Relaxed structures: Cs2CuBrCl6

Films of Cs2CuBrCl6 with (100) faces were cut to different thicknesses. Each has the bulk's composition, and bare surfaces. Indices refer to the conventional cell of the ordered crystal (I4/mmm). The in-plane lattice was held at the bulk's, and all atoms relaxed.

The (100) surface of Cs2CuBrCl6 (I4/mmm), 3.7 Å film, relaxed in r2SCAN (VASP):
10
Lattice="7.5884 0 0 0 10.6408 0 0 0 16.0792" pbc="T T F"
Cl 2.238 5.32 6.504
Cl 5.35 5.32 6.504
Br 3.794 0 8.04
Cl 3.794 2.406 8.04
Cs 0 3.015 8.04
Cu 3.794 5.32 8.04
Cs 0 7.626 8.04
Cl 3.794 8.234 8.04
Cl 2.238 5.32 9.576
Cl 5.35 5.32 9.576

The (100) surface of Cs2CuBrCl6 (I4/mmm), 3.7 Å film, relaxed in PBEsol (VASP):
10
Lattice="7.4516 0 0 0 10.4909 0 0 0 16.0792" pbc="T T F"
Cl 2.177 5.245 6.514
Cl 5.274 5.245 6.514
Br 3.726 0 8.04
Cl 3.726 2.393 8.04
Cs 0 2.984 8.04
Cu 3.726 5.245 8.04
Cs 0 7.507 8.04
Cl 3.726 8.098 8.04
Cl 2.177 5.245 9.565
Cl 5.274 5.245 9.565

The (100) surface of Cs2CuBrCl6 (I4/mmm), 7.5 Å film, relaxed in r2SCAN (VASP):
20
Lattice="7.5884 0 0 0 10.6408 0 0 0 19.8234" pbc="T T F"
Cl 2.215 5.32 6.552
Cl 5.374 5.32 6.552
Br 3.794 0 7.903
Cl 3.794 2.393 7.995
Cl 3.794 8.248 7.995
Cu 3.794 5.32 8.06
Cs 0 2.897 8.21
Cs 0 7.744 8.21
Cl 2.267 5.32 9.638
Cl 5.321 5.32 9.638
Cl 1.527 0 10.185
Cl 6.062 0 10.185
Cs 3.794 2.424 11.613
Cs 3.794 8.217 11.613
Cu 0 0 11.763
Cl 0 2.927 11.828
Cl 0 7.714 11.828
Br 0 5.32 11.92
Cl 1.579 0 13.271
Cl 6.009 0 13.271

The (100) surface of Cs2CuBrCl6 (I4/mmm), 7.5 Å film, relaxed in PBEsol (VASP):
20
Lattice="7.4516 0 0 0 10.4909 0 0 0 19.8234" pbc="T T F"
Cl 2.147 5.245 6.648
Cl 5.304 5.245 6.648
Br 3.726 0 7.944
Cl 3.726 2.379 8.013
Cl 3.726 8.112 8.013
Cu 3.726 5.245 8.149
Cs 0 2.887 8.255
Cs 0 7.604 8.255
Cl 2.21 5.245 9.724
Cl 5.242 5.245 9.724
Cl 1.516 0 10.1
Cl 5.935 0 10.1
Cs 3.726 2.359 11.569
Cs 3.726 8.132 11.569
Cu 0 0 11.675
Cl 0 2.867 11.81
Cl 0 7.624 11.81
Br 0 5.245 11.879
Cl 1.579 0 13.175
Cl 5.873 0 13.175

The (100) surface of Cs2CuBrCl6 (I4/mmm), 11.2 Å film, relaxed in r2SCAN (VASP):
30
Lattice="7.5884 0 0 0 10.6408 0 0 0 23.5675" pbc="T T F"
Cl 2.217 5.32 6.469
Cl 5.371 5.32 6.469
Br 3.794 0 7.924
Cl 3.794 2.394 8.034
Cu 3.794 5.32 7.976
Cl 3.794 8.247 8.034
Cs 0 2.853 8.142
Cs 0 7.788 8.142
Cl 2.265 5.32 9.548
Cl 5.324 5.32 9.548
Cl 1.547 0 10.229
Cl 6.042 0 10.229
Cu 0 0 11.784
Cs 3.794 2.583 11.784
Cl 0 2.932 11.784
Br 0 5.32 11.784
Cl 0 7.709 11.784
Cs 3.794 8.058 11.784
Cl 1.547 0 13.339
Cl 6.042 0 13.339
Cl 2.265 5.32 14.019
Cl 5.324 5.32 14.019
Cs 0 2.853 15.425
Cs 0 7.788 15.425
Cl 3.794 2.394 15.533
Cl 3.794 8.247 15.533
Br 3.794 0 15.643
Cu 3.794 5.32 15.592
Cl 2.217 5.32 17.098
Cl 5.371 5.32 17.098

The (100) surface of Cs2CuBrCl6 (I4/mmm), 11.2 Å film, relaxed in PBEsol (VASP):
30
Lattice="7.4516 0 0 0 10.4909 0 0 0 23.5675" pbc="T T F"
Cl 2.151 5.245 6.577
Cl 5.301 5.245 6.577
Br 3.726 0 8.001
Cl 3.726 2.38 8.088
Cu 3.726 5.245 8.074
Cl 3.726 8.11 8.088
Cs 0 2.829 8.205
Cs 0 7.662 8.205
Cl 2.203 5.245 9.641
Cl 5.249 5.245 9.641
Cl 1.539 0 10.23
Cl 5.912 0 10.23
Cu 0 0 11.784
Cs 3.726 2.514 11.784
Cl 0 2.868 11.784
Br 0 5.245 11.784
Cl 0 7.623 11.784
Cs 3.726 7.977 11.784
Cl 1.539 0 13.337
Cl 5.912 0 13.337
Cl 2.203 5.245 13.927
Cl 5.249 5.245 13.927
Cs 0 2.829 15.362
Cs 0 7.662 15.362
Cl 3.726 2.38 15.479
Cu 3.726 5.245 15.493
Cl 3.726 8.11 15.479
Br 3.726 0 15.567
Cl 2.151 5.245 16.991
Cl 5.301 5.245 16.991

The (100) surface of Cs2CuBrCl6 (I4/mmm), 15.0 Å film, relaxed in r2SCAN (VASP):
40
Lattice="7.5884 0 0 0 10.6408 0 0 0 27.3116" pbc="T T F"
Cl 2.217 5.32 6.447
Cl 5.372 5.32 6.447
Br 3.794 0 7.884
Cl 3.794 2.393 7.991
Cu 3.794 5.32 7.954
Cl 3.794 8.248 7.991
Cs 0 2.863 8.129
Cs 0 7.778 8.129
Cl 2.264 5.32 9.527
Cl 5.324 5.32 9.527
Cl 1.544 0 10.162
Cl 6.044 0 10.162
Cu 0 0 11.714
Cs 3.794 2.628 11.741
Cs 3.794 8.013 11.741
Cl 0 2.932 11.777
Br 0 5.32 11.768
Cl 0 7.709 11.777
Cl 1.55 0 13.264
Cl 6.039 0 13.264
Cl 2.245 5.32 14.048
Cl 5.344 5.32 14.048
Br 3.794 0 15.544
Cl 3.794 2.389 15.535
Cl 3.794 8.252 15.535
Cs 0 2.693 15.571
Cu 3.794 5.32 15.597
Cs 0 7.948 15.571
Cl 2.25 5.32 17.15
Cl 5.338 5.32 17.15
Cl 1.53 0 17.784
Cl 6.058 0 17.784
Cs 3.794 2.458 19.183
Cs 3.794 8.183 19.183
Cl 0 2.928 19.321
Cl 0 7.713 19.321
Cu 0 0 19.358
Br 0 5.32 19.427
Cl 1.577 0 20.865
Cl 6.011 0 20.865

The (100) surface of Cs2CuBrCl6 (I4/mmm), 15.0 Å film, relaxed in PBEsol (VASP):
40
Lattice="7.4516 0 0 0 10.4909 0 0 0 27.3116" pbc="T T F"
Cl 2.149 5.245 6.601
Cl 5.303 5.245 6.601
Br 3.726 0 8.021
Cl 3.726 2.379 8.101
Cu 3.726 5.245 8.098
Cl 3.726 8.112 8.101
Cs 0 2.847 8.229
Cs 0 7.644 8.229
Cl 2.203 5.245 9.668
Cl 5.248 5.245 9.668
Cl 1.535 0 10.194
Cl 5.916 0 10.194
Cu 0 0 11.745
Cs 3.726 2.574 11.776
Cl 0 2.869 11.812
Br 0 5.245 11.804
Cl 0 7.622 11.812
Cs 3.726 7.917 11.776
Cl 1.547 0 13.291
Cl 5.904 0 13.291
Cl 2.178 5.245 14.021
Cl 5.273 5.245 14.021
Br 3.726 0 15.508
Cl 3.726 2.377 15.499
Cs 0 2.672 15.536
Cs 0 7.819 15.536
Cl 3.726 8.114 15.499
Cu 3.726 5.245 15.566
Cl 2.191 5.245 17.117
Cl 5.261 5.245 17.117
Cl 1.522 0 17.644
Cl 5.929 0 17.644
Cs 3.726 2.399 19.082
Cs 3.726 8.092 19.082
Cu 0 0 19.213
Cl 0 2.866 19.211
Cl 0 7.625 19.211
Br 0 5.245 19.291
Cl 1.577 0 20.711
Cl 5.874 0 20.711
